MnOsAl4 (P4/mmm)

The starting structure is that of MgRuSn4 (I4/mcm), with Mg replaced by Mn, Ru replaced by Os, and Sn replaced by Al.

Method
VASP relaxed the atoms and the lattice in PBE, with PBE PAW potentials (Al, Mn_pv, Os), a 520 eV cutoff, Gaussian smearing of 0.1 eV and 6×6×6 k-points along the computed cell's own vectors. The spins are collinear and spin–orbit coupling is left out, so no moment has an orbital part. An atom's moment is the part within a sphere round it, so the atoms' moments needn't add up to the cell's. In a test, such moments on V to Ni lay typically 0.2 to 0.4 μB from measured ordered moments. In a test, a search of spin orders like the one below ended with antiparallel spins for three in four known antiferromagnets, and with parallel ones for seven in eight ferromagnets.

Computing times, on virtual CPUs of a shared Intel Xeon server
Method | k-points | Work | Runs | Total CPU time
PBE (VASP) | 6×6×6 | 1 cell of 12 atoms, relaxed | 6 | 74 min
A total includes any relaxation, mostly from another method's geometry, and further runs for band edges, spin states, other properties or references, whose cells and meshes can differ.

The atoms moved far, or the cell changed much in shape, as it relaxed. So its bonds may not be those of the starting structure. The PBE formation energy is against the pure elements, each relaxed by the same method, and has no fitted corrections. In a test on known compounds, such values lay typically 0.05 eV per atom from measured enthalpies, and over 0.18 in one case of ten. It doesn't show whether the crystal is stable against other compounds.

Structure
The crystal is tetragonal (P4/mmm). Its 12-atom cell in POSCAR format:
MnOsAl4
1.0
-3.0631 3.0631 5.4072
3.0631 -3.0631 5.4072
3.0631 3.0631 -5.4072
Al Mn Os
8 2 2
Direct
0.6269 0.6269 0.5
0.6269 0.1269 0
0.1269 0.6269 0
0.8731 0.3731 0
0.3731 0.8731 0
0.3731 0.3731 0.5
0.8731 0.8731 0.5
0.1269 0.1269 0.5
0.5 0.5 0
0 0 0
0.75 0.75 0
0.25 0.25 0

Spin moments in μB, in the same order of atoms:
PBE: −0.02 −0.02 −0.02 −0.02 −0.02 −0.02 −0.02 −0.02 1.89 1.89 0.26 0.26

Results
Net spin moment of the 12-atom cell: PBE gives 3.99 μB
Formation energy: PBE gives −0.302 eV/atom
Volume: PBE gives 16.91 Å³ per atom

In PBE the state given has parallel spins, and no gap or one of under 0.1 eV. Its spins started with sizes of 4 μB on Mn. The crystal was first relaxed from a start with parallel spins, and two other patterns of signs were then tried at that geometry. The first state is the one given. The nearest other had antiparallel spins that cancel, and lay 3 meV per atom of Mn above it. So small a difference leaves the true order open. The relaxation kept the symmetry of the atoms and their starting spins. Any distortions of under 0.02 Å were then averaged out. The crystal started in the space group I4/mcm and ended in P4/mmm.